Crystal record: BaSrZrRuO6 (Cm)

BaSrZrRuO6 was modelled from Ba2PbRuO6 (C2/m; itself made from SrRuO3 by substitution) by replacing Pb by Zr, then replacing 50% of the Ba by Sr in an ordered pattern.

How was it computed?
PBE: plane-wave DFT (VASP), gave the structure
MACE-MPA-0: machine-learned potential, relaxed for itself
r2SCAN: meta-GGA DFT (VASP), at the PBE geometry

Computing times, on virtual CPUs of a shared server
Method | k-points | One run
PBE (VASP) | 10×10×4 | 4.5 min on 16 CPUs
r2SCAN (VASP) | 10×10×4 | 19 min on 8 CPUs
MACE-MPA-0 | n/a | under 1 s on 1 CPU
One run is the wall time to compute the 10-atom cell from scratch, at fixed geometry with those k-points, plus any analysis of its bands, orbitals and charges, which differs between methods.

The spins were started parallel, and another order may lie lower.

What does the calculation predict?
Property | PBE | MACE-MPA-0 | r2SCAN
Band gap (eV) | 0.00 | n/a | 0.36
Formation energy (eV/atom) | −2.442 | −2.517 | n/a
Spin moment per atom (μB) | 0.20 | n/a | 0.20
Volume per atom (Å³) | 13.83 | 14.01 | n/a

It has no band gap in PBE, and the states at the Fermi level are mainly Ru d. Local-orbital LDA in the program SIESTA disagrees on the spin moment per atom, giving 0.00 μB.

What is known of its stability?
At 0 K, MACE-MPA-0 finds no imaginary vibration in a supercell of 80 atoms. Its PBE energy of mixing from Ba2ZrRuO6 and Sr2ZrRuO6 in the C2/m structure is +6 meV/atom.

Where are the atoms?
The crystal is monoclinic (Cm). Its primitive cell in fractional coordinates:
a, b, c = 5.641, 5.641, 7.822 Å; α, β, γ = 90.44°, 90.44°, 33.75°
O 0.939 0.939 0.7409
O 0.0481 0.0481 0.2588
O 0.6259 0.6259 0.9489
O 0.3777 0.3777 0.0352
O 0.6168 0.6168 0.5523
O 0.3852 0.3852 0.4614
Ru 0.0003 0.0003 0.5037
Sr 0.2584 0.2584 0.7405
Ba 0.7475 0.7475 0.263
Zr 0.0011 0.0011 0.9954